Crystal record: HgZn5S6 (C222)

HgZn5S6 was derived from HgZn5Te6 (C222; itself made from ZnTe by substitution) by replacing Te by S.

Method
Structure relaxed by r2SCAN in our DFT code. Also run on that structure: the hybrid HSE06 (our DFT code).

Computing times, on virtual CPUs of a shared AMD EPYC server
Method | k-points | One run
r2SCAN (our DFT code) | 6×6×5 | 1.8 min on 1 CPU
HSE06 (our DFT code) | 3×3×3 | 98 s on 1 CPU
r2SCANh (VASP) | 3×3×3 | not given
One run is the wall time to compute the 12-atom cell from scratch, at fixed geometry with those k-points, plus any analysis of its bands, orbitals and charges, which differs between methods.

Spin-orbit coupling is left out of the properties listed below, though the crystal holds Hg. The formation energy's elemental references include the S8 molecule. For the thermal conductivity, force constants were fitted to randomly displaced supercells, with k-meshes of their own, for the phonons' Boltzmann equation with three-phonon, four-phonon and isotope scattering. The crystal is perfect, ordered and at its 0 K volume, and conduction and scattering by electrons are left out. With r2SCAN or PBEsol, half of about 90 measured crystals came within a fifth and nine in ten within a factor of 2, not counting the softest and most anharmonic, for which no value is given. Heat that tunnels between modes is added, by Wigner's formula. A random alloy can conduct several times less than an ordered one, and tens of times less if its masses differ widely. A learned potential lacks long-range dipole forces, and is typically 10 to 25% from DFT.

Structure
The crystal is orthorhombic (C222). Its primitive cell in extended XYZ format, in Å:
12
Lattice="2.7379 -8.2107 0 2.7379 8.2107 0 0 0 5.4765" pbc="T T T"
Zn 2.738 -2.767 2.738
Zn 2.738 5.412 0
Zn 2.738 2.767 2.738
Zn 2.738 0 0
Zn 2.738 -5.412 0
S 1.369 4.105 4.083
S 1.369 -4.105 1.394
S 4.025 1.473 4.199
S 4.025 -1.473 1.278
S 1.451 1.473 1.278
S 1.451 -1.473 4.199
Hg 0 0 2.738

Stability
At 0 K, r2SCAN finds no imaginary vibration at the zone centre.

Properties
Band gap (eV): r2SCAN gives 1.97, HSE06 gives 2.64
Formation energy (eV/atom): r2SCAN gives −0.859
Volume per atom (Å³): r2SCAN gives 20.52
Mean lattice thermal conductivity at 300 K (W/(m K)): r2SCAN gives 5.07

In r2SCAN the gap is direct; the valence edge is mainly S p; the conduction edge is mainly Zn s and S s. The machine-learned potential PET-MAD-S 1.6 disagrees on the mean lattice thermal conductivity at 300 K, giving 3.18 W/(m K).